Relaxed structures: Ca2Hg3Ge

A uniaxial stress strained Ca2Hg3Ge along [11-20]. Positive strain is tensile. Indices refer to the conventional cell of the ordered crystal (R-3m). The atoms and the rest of the lattice relaxed, so that the only stress is the imposed one.

Ca2Hg3Ge (R-3m), +1% uniaxial strain along [11-20], relaxed in PBE (Quantum ESPRESSO):
{"group": "C2/m", "cell": {"a": 10.146, "b": 5.947, "c": 6.08, "beta": 124.03}, "sites": [["Ca", "4i", 0.1274, 0, 0.3785], ["Ge", "2d", 0, 0.5, 0.5], ["Hg", "2b", 0, 0.5, 0], ["Hg", "4e", 0.25, 0.25, 0]]}

Ca2Hg3Ge (R-3m), +2% uniaxial strain along [11-20], relaxed in PBE (Quantum ESPRESSO):
{"group": "C2/m", "cell": {"a": 10.098, "b": 6.006, "c": 6.073, "beta": 124.13}, "sites": [["Ca", "4i", 0.1289, 0, 0.3793], ["Ge", "2d", 0, 0.5, 0.5], ["Hg", "2b", 0, 0.5, 0], ["Hg", "4e", 0.25, 0.25, 0]]}

Ca2Hg3Ge (R-3m), +3% uniaxial strain along [11-20], relaxed in PBE (Quantum ESPRESSO):
{"group": "C2/m", "cell": {"a": 10.057, "b": 6.065, "c": 6.065, "beta": 124.23}, "sites": [["Ca", "4i", 0.1303, 0, 0.3801], ["Ge", "2d", 0, 0.5, 0.5], ["Hg", "2b", 0, 0.5, 0], ["Hg", "4e", 0.25, 0.25, 0]]}

Ca2Hg3Ge (R-3m), +3% uniaxial strain along [11-20], other dimensions held, relaxed in PBE (Quantum ESPRESSO):
{"group": "C2/m", "cell": {"a": 10.198, "b": 6.065, "c": 6.087, "beta": 123.95}, "sites": [["Ca", "4i", 0.1294, 0, 0.38], ["Ge", "2d", 0, 0.5, 0.5], ["Hg", "2b", 0, 0.5, 0], ["Hg", "4e", 0.25, 0.25, 0]]}
